Computed properties of Sc2V2NiAg (P4/mmm)

The starting structure is that of Ti4AgCu (P4/mmm), with Cu replaced by Ni and Ti replaced by equal parts of Sc and V in one ordered arrangement.

How was it computed?
PBEsol: plane-wave DFT (VASP), gave the structure

Computing times, on virtual CPUs of a shared server
Method | k-points | One run
PBEsol (VASP) | 14×14×4 | 1.8 min on 2 CPUs
One run is the wall time to compute the 6-atom cell from scratch, at fixed geometry with those k-points, plus any analysis of its bands, orbitals and charges, which differs between methods.

A machine-learned potential finds that this structure, once disturbed, distorts and gains at least 23 meV per atom. The density of states is a broadened average over interpolated bands, and can be 20% or more from the value at the Fermi level itself. The properties listed below are for a state with no moment on Ni.

Where are the atoms?
data_Sc2V2NiAg
_symmetry_space_group_name_H-M 'P4/mmm'
_symmetry_Int_Tables_number 123
_cell_length_a 2.967
_cell_length_b 2.967
_cell_length_c 10.848
_cell_angle_alpha 90
_cell_angle_beta 90
_cell_angle_gamma 90
loop_
_atom_site_label
_atom_site_fract_x
_atom_site_fract_y
_atom_site_fract_z
Sc1 0.5 0.5 0.1967
V1 0 0 0.372
Ni1 0.5 0.5 0.5
Ag1 0 0 0

What does the calculation predict?
Formation energy (eV/atom): PBEsol gives −0.002
Volume per atom (Å³): PBEsol gives 15.91
Density of states at E_F (states/eV per atom): PBEsol gives 1.04

It has no band gap in PBEsol. The machine-learned potential MACE-MPA-0 has no result, as it relaxes the parent to another structure.